Relaxed structures: Cu6SnSb

In Cu6SnSb, every Cu atom was replaced by Ag or Au. Each began in the structure of Cu6SnSb, and the atoms and the lattice relaxed within its symmetry.

Ag6SnSb (Pmm2), relaxed in PBE (VASP):
{"group": "Pmm2", "cell": {"a": 4.853, "b": 6.093, "c": 5.314}, "sites": [["Ag", "1b", 0, 0.5, 0.3262], ["Ag", "1c", 0.5, 0, 0.6795], ["Ag", "2g", 0, 0.2531, 0.8383], ["Ag", "2h", 0.5, 0.2518, 0.1594], ["Sb", "1a", 0, 0, 0.3338], ["Sn", "1d", 0.5, 0.5, 0.6651]]}

Au6SnSb (Pmm2), held on the lattice of Cu6SnSb, relaxed in PBE (VASP):
{"group": "Pmm2", "cell": {"a": 4.327, "b": 5.569, "c": 4.925}, "sites": [["Au", "1b", 0, 0.5, 0.3343], ["Au", "1c", 0.5, 0, 0.6701], ["Au", "2g", 0, 0.2523, 0.8355], ["Au", "2h", 0.5, 0.2505, 0.1636], ["Sb", "1a", 0, 0, 0.3351], ["Sn", "1d", 0.5, 0.5, 0.6624]]}
